Relaxed structures: InGa2N3

In InGa2N3, every Ga atom was replaced by Al or Sc. Each began in the structure of InGa2N3, and the atoms and the lattice relaxed within its symmetry.

InGa2N3 (Cm), relaxed in PBE (Quantum ESPRESSO):
{"group": "Cm", "cell": {"a": 12.329, "b": 3.324, "c": 7.921, "beta": 104.95}, "sites": [["Ga", "2a", 0.1142, 0.5, 0.7221], ["Ga", "2a", 0.2223, 0, 0.4519], ["Ga", "2a", 0.2793, 0, 0.0519], ["Ga", "2a", 0.3849, 0.5, 0.7754], ["In", "2a", 0.0603, 0.5, 0.1037], ["In", "2a", 0.4413, 0.5, 0.394], ["N", "2a", 0.1044, 0, 0.5811], ["N", "2a", 0.1687, 0, 0.1938], ["N", "2a", 0.2621, 0.5, 0.9039], ["N", "2a", 0.3089, 0.5, 0.5256], ["N", "2a", 0.4235, 0, 0.2217], ["N", "2a", 0.4802, 0, 0.825]]}

InAl2N3 (Cm), relaxed in PBE (Quantum ESPRESSO):
{"group": "Cm", "cell": {"a": 12.057, "b": 3.255, "c": 7.745, "beta": 104.53}, "sites": [["Al", "2a", 0.1151, 0.5, 0.721], ["Al", "2a", 0.2223, 0, 0.4544], ["Al", "2a", 0.2794, 0, 0.05], ["Al", "2a", 0.384, 0.5, 0.7745], ["In", "2a", 0.0623, 0.5, 0.1018], ["In", "2a", 0.4406, 0.5, 0.396], ["N", "2a", 0.1068, 0, 0.5852], ["N", "2a", 0.1747, 0, 0.199], ["N", "2a", 0.2612, 0.5, 0.9039], ["N", "2a", 0.3045, 0.5, 0.5302], ["N", "2a", 0.4209, 0, 0.2165], ["N", "2a", 0.478, 0, 0.8175]]}

InSc2N3 (C2/m), relaxed in PBE (Quantum ESPRESSO):
{"group": "C2/m", "cell": {"a": 11.246, "b": 3.747, "c": 7.987, "beta": 90.34}, "sites": [["In", "4i", 0.1938, 0.5, 0.1439], ["N", "4i", 0.0195, 0.5, 0.3115], ["N", "4i", 0.1331, 0, 0.028], ["N", "4i", 0.1917, 0, 0.6309], ["Sc", "4i", 0.029, 0, 0.803], ["Sc", "4i", 0.1381, 0.5, 0.525]]}

InSc2N3 (Cm), held on the lattice of InGa2N3, relaxed in PBE (Quantum ESPRESSO):
{"group": "Cm", "cell": {"a": 12.329, "b": 3.324, "c": 7.922, "beta": 104.95}, "sites": [["In", "2a", 0.0569, 0.5, 0.1083], ["In", "2a", 0.4388, 0.5, 0.3962], ["N", "2a", 0.0959, 0, 0.5742], ["N", "2a", 0.1594, 0, 0.1806], ["N", "2a", 0.2685, 0.5, 0.9019], ["N", "2a", 0.3076, 0.5, 0.5225], ["N", "2a", 0.4272, 0, 0.2356], ["N", "2a", 0.4872, 0, 0.8388], ["Sc", "2a", 0.1172, 0.5, 0.7235], ["Sc", "2a", 0.2174, 0, 0.4427], ["Sc", "2a", 0.2809, 0, 0.05], ["Sc", "2a", 0.3931, 0.5, 0.7757]]}
